Trigonal SnZn4O5 from first principles

SnZn4O5 was built from MgZn4O5 (R3m; itself made from ZnO by substitution) by replacing Mg by Sn.

Structure relaxed by PBE in the program VASP. Relaxed separately: the machine-learned potential MACE-MPA-0.

Computing times, on virtual CPUs of a shared server
Method | k-points | One run
PBE (VASP) | 12×12×12 | 2.5 min on 16 CPUs
MACE-MPA-0 | n/a | under 1 s on 1 CPU
One run is the wall time to compute the 10-atom cell from scratch, at fixed geometry with those k-points, plus any analysis of its bands, orbitals and charges, which differs between methods.

A machine-learned potential finds that this structure, once disturbed, distorts and gains at least 40 meV per atom.

Formation energy (eV/atom): PBE gives −1.295, MACE-MPA-0 gives −1.440
Volume per atom (Å³): PBE gives 13.50, MACE-MPA-0 gives 13.49

It has no band gap in PBE. mBJ in the program VASP has no result, as it failed a test of convergence.

At 0 K, MACE-MPA-0 finds it unstable against strain.

The crystal is trigonal (R3m). Its primitive cell in extended XYZ format, in Å:
10
Lattice="1.652 2.8613 0 -1.652 2.8613 0 0 -1.9075 14.2819" pbc="T T T"
O 0 1.908 13.555
O 0 0 10.913
O 0 3.815 8.29
O 0 1.908 4.55
O 0 0 1.919
Sn 0 3.815 5.807
Zn 0 3.815 14.163
Zn 0 1.908 11.519
Zn 0 0 8.882
Zn 0 1.908 2.521

Zn has 4 O at 2.00 to 2.04 Å; Sn has 4 O at 2.28 to 2.48 Å.